Relaxed structures: MgCd2ZnSe4

Films of MgCd2ZnSe4 with (11-20) faces were cut to different thicknesses. Each has the bulk's composition, and bare surfaces. Indices refer to the conventional cell of the ordered crystal (P3m1). The in-plane lattice was held at the bulk's, and all atoms relaxed.

MgCd2ZnSe4 (P3m1), relaxed in HSE06:
{"group": "P3m1", "cell": {"a": 4.232, "c": 13.863}, "sites": [["Cd", "1a", 0, 0, 0.9907], ["Cd", "1b", "1/3", "2/3", 0.2523], ["Mg", "1a", 0, 0, 0.509], ["Se", "1a", 0, 0, 0.3229], ["Se", "1a", 0, 0, 0.7988], ["Se", "1b", "1/3", "2/3", 0.0611], ["Se", "1b", "1/3", "2/3", 0.5676], ["Zn", "1b", "1/3", "2/3", 0.7458]]}

The (11-20) surface of MgCd2ZnSe4 (P3m1), 4.2 Å film, relaxed in HSE06:
16
Lattice="13.8771 0 0 0 7.324 0 0 0 15.0974" pbc="T T F"
Se 12.867 3.683 6.215
Se 9.314 6.225 6.242
Se 5.905 3.635 6.354
Se 2.632 6.001 6.495
Cd 10.476 4.086 7.128
Mg 7.013 5.733 7.137
Zn 3.688 3.958 7.198
Cd 0.169 5.74 7.25
Cd 0.169 2.078 7.848
Zn 3.688 0.296 7.9
Cd 10.476 0.424 7.969
Mg 7.013 2.071 7.96
Se 2.632 2.339 8.603
Se 5.905 7.297 8.743
Se 12.867 0.021 8.883
Se 9.314 2.563 8.856

The (11-20) surface of MgCd2ZnSe4 (P3m1), 4.2 Å film, relaxed in PBEsol:
16
Lattice="13.7644 0 0 0 7.2583 0 0 0 15.0974" pbc="T T F"
Se 12.759 3.69 6.207
Se 9.238 6.182 6.231
Se 5.843 3.586 6.312
Se 2.616 5.922 6.501
Zn 3.664 3.894 7.202
Cd 10.394 4.066 7.153
Mg 6.954 5.657 7.17
Cd 0.171 5.713 7.284
Cd 0.171 2.084 7.814
Zn 3.664 0.265 7.895
Cd 10.394 0.437 7.945
Mg 6.954 2.028 7.927
Se 2.616 2.293 8.597
Se 5.843 7.215 8.786
Se 12.759 0.061 8.89
Se 9.238 2.553 8.867

The (11-20) surface of MgCd2ZnSe4 (P3m1), 4.2 Å film, relaxed in r2SCAN:
16
Lattice="13.8601 0 0 0 7.3015 0 0 0 15.0974" pbc="T T F"
Se 12.846 3.667 6.2
Se 9.301 6.222 6.231
Se 5.891 3.622 6.355
Se 2.633 5.973 6.511
Cd 10.467 4.088 7.136
Mg 7.003 5.719 7.132
Zn 3.689 3.939 7.201
Cd 0.168 5.711 7.267
Cd 0.168 2.06 7.831
Zn 3.689 0.288 7.897
Cd 10.467 0.437 7.961
Mg 7.003 2.068 7.966
Se 2.633 2.322 8.586
Se 5.891 7.273 8.742
Se 12.846 0.016 8.897
Se 9.301 2.571 8.867

The (11-20) surface of MgCd2ZnSe4 (P3m1), 6.3 Å film, relaxed in HSE06:
24
Lattice="13.8771 0 0 0 7.324 0 0 0 17.1949" pbc="T T F"
Se 12.999 3.468 6.26
Se 9.387 6.3 6.256
Se 5.943 3.548 6.391
Se 2.755 6.175 6.489
Cd 10.555 4.076 6.789
Mg 6.999 5.774 6.81
Cd 0.251 5.699 6.852
Zn 3.702 4.032 7.018
Se 2.649 2.441 8.597
Cd 13.763 2.45 8.597
Mg 6.715 2.471 8.597
Se 9.351 2.554 8.597
Se 12.883 7.242 8.597
Zn 3.425 7.282 8.597
Se 5.966 7.294 8.597
Cd 10.129 7.307 8.597
Zn 3.702 4.032 10.177
Cd 0.251 5.699 10.343
Cd 10.555 4.076 10.406
Mg 6.999 5.774 10.385
Se 2.755 6.175 10.706
Se 5.943 3.548 10.804
Se 12.999 3.468 10.935
Se 9.387 6.3 10.939

The (11-20) surface of MgCd2ZnSe4 (P3m1), 6.3 Å film, relaxed in PBEsol:
24
Lattice="13.7644 0 0 0 7.2583 0 0 0 17.1949" pbc="T T F"
Se 12.897 3.43 6.268
Se 9.331 6.268 6.253
Se 5.872 3.492 6.376
Se 2.735 6.12 6.505
Cd 10.489 4.07 6.844
Mg 6.95 5.705 6.823
Cd 0.255 5.632 6.915
Zn 3.675 4.003 7.07
Se 2.624 2.397 8.597
Mg 6.636 2.456 8.597
Se 9.269 2.532 8.597
Cd 13.658 2.452 8.597
Zn 3.393 7.201 8.597
Se 5.899 7.222 8.597
Cd 10.036 7.231 8.597
Se 12.764 7.201 8.597
Zn 3.675 4.003 10.125
Cd 0.255 5.632 10.28
Cd 10.489 4.07 10.351
Mg 6.95 5.705 10.372
Se 2.735 6.12 10.689
Se 5.872 3.492 10.819
Se 12.897 3.43 10.926
Se 9.331 6.268 10.942

The (11-20) surface of MgCd2ZnSe4 (P3m1), 6.3 Å film, relaxed in r2SCAN:
24
Lattice="13.8601 0 0 0 7.3015 0 0 0 17.1949" pbc="T T F"
Se 9.372 6.294 6.248
Se 12.984 3.444 6.254
Se 5.923 3.536 6.396
Se 2.761 6.152 6.503
Cd 10.554 4.083 6.806
Mg 6.984 5.763 6.803
Cd 0.261 5.664 6.878
Zn 3.704 4.023 7.051
Se 2.646 2.423 8.597
Cd 13.744 2.444 8.597
Mg 6.706 2.463 8.597
Se 9.335 2.551 8.597
Se 12.855 7.216 8.597
Zn 3.428 7.257 8.597
Se 5.953 7.273 8.597
Cd 10.106 7.281 8.597
Zn 3.704 4.023 10.144
Cd 0.261 5.664 10.317
Cd 10.554 4.083 10.389
Mg 6.984 5.763 10.392
Se 2.761 6.152 10.692
Se 5.923 3.536 10.799
Se 12.984 3.444 10.941
Se 9.372 6.294 10.947

The (11-20) surface of MgCd2ZnSe4 (P3m1), 8.4 Å film, relaxed in HSE06:
32
Lattice="13.8771 0 0 0 7.324 0 0 0 19.2923" pbc="T T F"
Se 13.009 3.537 6.17
Se 9.385 6.25 6.185
Se 5.948 3.579 6.354
Se 2.77 6.14 6.531
Cd 10.589 4.08 6.862
Mg 7.045 5.747 6.94
Cd 0.28 5.692 6.976
Zn 3.749 4.032 7.134
Cd 10.232 0.02 8.407
Cd 13.847 2.435 8.399
Mg 6.761 2.438 8.463
Se 2.677 2.427 8.644
Se 9.367 2.53 8.603
Zn 3.453 7.306 8.561
Se 12.923 7.28 8.644
Se 5.967 7.306 8.651
Se 5.967 3.644 10.641
Se 12.923 3.618 10.649
Se 2.677 6.089 10.648
Zn 3.453 3.644 10.732
Se 9.367 6.192 10.69
Mg 6.761 6.1 10.829
Cd 10.232 3.682 10.885
Cd 13.847 6.097 10.893
Zn 3.749 0.37 12.158
Cd 0.28 2.03 12.316
Cd 10.589 0.418 12.43
Mg 7.045 2.085 12.353
Se 2.77 2.478 12.761
Se 5.948 7.241 12.939
Se 9.385 2.588 13.107
Se 13.009 7.198 13.123

The (11-20) surface of MgCd2ZnSe4 (P3m1), 8.4 Å film, relaxed in PBEsol:
32
Lattice="13.7644 0 0 0 7.2583 0 0 0 19.2923" pbc="T T F"
Se 12.905 3.504 6.186
Se 9.328 6.214 6.195
Se 5.882 3.534 6.333
Se 2.747 6.083 6.575
Cd 10.523 4.074 6.928
Mg 7.004 5.674 6.987
Cd 0.283 5.617 7.062
Zn 3.73 3.999 7.181
Cd 10.149 0.016 8.42
Cd 13.74 2.432 8.407
Mg 6.689 2.416 8.452
Se 2.653 2.39 8.647
Se 9.29 2.509 8.616
Zn 3.413 7.229 8.594
Se 5.896 7.236 8.672
Se 12.812 7.234 8.668
Se 5.896 3.607 10.62
Se 12.812 3.605 10.624
Se 2.653 6.019 10.645
Zn 3.413 3.6 10.698
Se 9.29 6.138 10.677
Mg 6.689 6.045 10.84
Cd 10.149 3.645 10.872
Cd 13.74 6.062 10.885
Zn 3.73 0.37 12.111
Cd 0.283 1.988 12.231
Mg 7.004 2.045 12.306
Cd 10.523 0.445 12.364
Se 2.747 2.454 12.718
Se 5.882 7.163 12.959
Se 9.328 2.585 13.097
Se 12.905 7.133 13.106

The (11-20) surface of MgCd2ZnSe4 (P3m1), 8.4 Å film, relaxed in r2SCAN:
32
Lattice="13.8601 0 0 0 7.3015 0 0 0 19.2923" pbc="T T F"
Se 12.994 3.519 6.162
Se 9.373 6.242 6.178
Se 5.928 3.568 6.36
Se 2.772 6.117 6.559
Cd 10.588 4.085 6.886
Mg 7.033 5.736 6.932
Cd 0.286 5.654 7.017
Zn 3.751 4.023 7.162
Cd 10.216 0.017 8.407
Cd 13.835 2.431 8.395
Mg 6.749 2.43 8.467
Se 2.678 2.412 8.644
Se 9.349 2.526 8.605
Zn 3.453 7.279 8.578
Se 5.953 7.283 8.651
Se 12.9 7.26 8.656
Se 5.953 3.632 10.641
Se 12.9 3.609 10.636
Se 2.678 6.063 10.648
Zn 3.453 3.628 10.714
Se 9.349 6.176 10.688
Mg 6.749 6.081 10.825
Cd 10.216 3.668 10.885
Cd 13.835 6.082 10.898
Zn 3.751 0.372 12.131
Cd 0.286 2.003 12.275
Cd 10.588 0.434 12.407
Mg 7.033 2.085 12.36
Se 2.772 2.467 12.733
Se 5.928 7.219 12.932
Se 9.373 2.591 13.114
Se 12.994 7.169 13.13

The (11-20) surface of MgCd2ZnSe4 (P3m1), 10.5 Å film, relaxed in HSE06:
40
Lattice="13.8771 0 0 0 7.324 0 0 0 21.3898" pbc="T T F"
Se 13.046 3.503 6.174
Se 9.403 6.258 6.17
Se 5.962 3.56 6.385
Se 2.805 6.149 6.567
Cd 10.617 4.083 6.786
Cd 0.309 5.68 6.901
Mg 7.056 5.746 6.884
Zn 3.768 4.032 7.154
Cd 10.224 0 8.429
Mg 6.767 2.456 8.527
Se 9.374 2.516 8.503
Cd 13.865 2.45 8.452
Se 12.92 7.294 8.519
Zn 3.473 7.305 8.62
Se 5.98 7.32 8.582
Se 2.69 2.421 8.661
Se 12.981 3.622 10.695
Zn 3.448 3.662 10.695
Se 5.952 3.656 10.695
Cd 10.312 3.668 10.695
Cd -0.001 6.13 10.695
Se 2.696 6.104 10.695
Mg 6.787 6.108 10.695
Se 9.378 6.162 10.695
Se 2.69 2.421 12.729
Zn 3.473 7.305 12.77
Se 5.98 7.32 12.807
Mg 6.767 2.456 12.862
Se 9.374 2.516 12.887
Cd 13.865 2.45 12.938
Se 12.92 7.294 12.871
Cd 10.224 0 12.96
Zn 3.768 4.032 14.236
Cd 0.309 5.68 14.489
Mg 7.056 5.746 14.506
Cd 10.617 4.083 14.603
Se 2.805 6.149 14.823
Se 5.962 3.56 15.005
Se 13.046 3.503 15.215
Se 9.403 6.258 15.22

The (11-20) surface of MgCd2ZnSe4 (P3m1), 10.5 Å film, relaxed in PBEsol:
40
Lattice="13.7644 0 0 0 7.2583 0 0 0 21.3898" pbc="T T F"
Se 12.945 3.461 6.207
Se 9.351 6.223 6.188
Se 5.894 3.506 6.381
Se 2.784 6.089 6.616
Cd 10.555 4.078 6.865
Mg 7.015 5.671 6.923
Cd 0.314 5.601 6.997
Zn 3.749 3.999 7.22
Mg 6.695 2.439 8.538
Cd 13.762 2.443 8.476
Se 9.298 2.497 8.524
Se 12.808 7.247 8.544
Cd 10.14 7.256 8.451
Se 5.909 7.253 8.589
Se 2.669 2.386 8.689
Zn 3.434 7.231 8.652
Zn 3.403 3.634 10.695
Se 5.877 3.626 10.695
Cd 10.235 3.635 10.695
Se 12.878 3.596 10.695
Se 2.666 6.045 10.695
Mg 6.722 6.061 10.695
Se 9.308 6.109 10.695
Cd 13.759 6.087 10.695
Se 2.669 2.386 12.701
Zn 3.434 7.231 12.738
Se 12.808 7.247 12.846
Se 5.909 7.253 12.801
Mg 6.695 2.439 12.852
Cd 13.762 2.443 12.914
Se 9.298 2.497 12.866
Cd 10.14 7.256 12.939
Zn 3.749 3.999 14.169
Cd 0.314 5.601 14.393
Cd 10.555 4.078 14.525
Mg 7.015 5.671 14.467
Se 2.784 6.089 14.774
Se 5.894 3.506 15.008
Se 12.945 3.461 15.183
Se 9.351 6.223 15.202

The (11-20) surface of MgCd2ZnSe4 (P3m1), 10.5 Å film, relaxed in r2SCAN:
40
Lattice="13.8601 0 0 0 7.3015 0 0 0 21.3898" pbc="T T F"
Se 13.031 3.479 6.173
Se 9.388 6.251 6.166
Se 5.939 3.549 6.395
Se 2.808 6.125 6.597
Cd 10.617 4.091 6.812
Cd 0.317 5.639 6.94
Mg 7.041 5.734 6.88
Zn 3.77 4.023 7.191
Cd 10.205 -0.001 8.432
Mg 6.754 2.449 8.533
Cd 13.854 2.444 8.455
Se 9.356 2.514 8.507
Se 12.896 7.273 8.524
Zn 3.474 7.28 8.636
Se 5.966 7.298 8.586
Se 2.692 2.407 8.674
Se 5.934 3.644 10.695
Se 12.969 3.611 10.695
Zn 3.445 3.651 10.695
Cd 10.306 3.656 10.695
Cd 0.007 6.118 10.695
Se 2.7 6.083 10.695
Mg 6.775 6.089 10.695
Se 9.362 6.145 10.695
Se 2.692 2.407 12.716
Zn 3.474 7.28 12.754
Se 5.966 7.298 12.804
Mg 6.754 2.449 12.857
Cd 13.854 2.444 12.935
Se 9.356 2.514 12.883
Se 12.896 7.273 12.865
Cd 10.205 -0.001 12.958
Zn 3.77 4.023 14.199
Cd 0.317 5.639 14.449
Mg 7.041 5.734 14.51
Cd 10.617 4.091 14.578
Se 2.808 6.125 14.793
Se 5.939 3.549 14.995
Se 13.031 3.479 15.217
Se 9.388 6.251 15.224
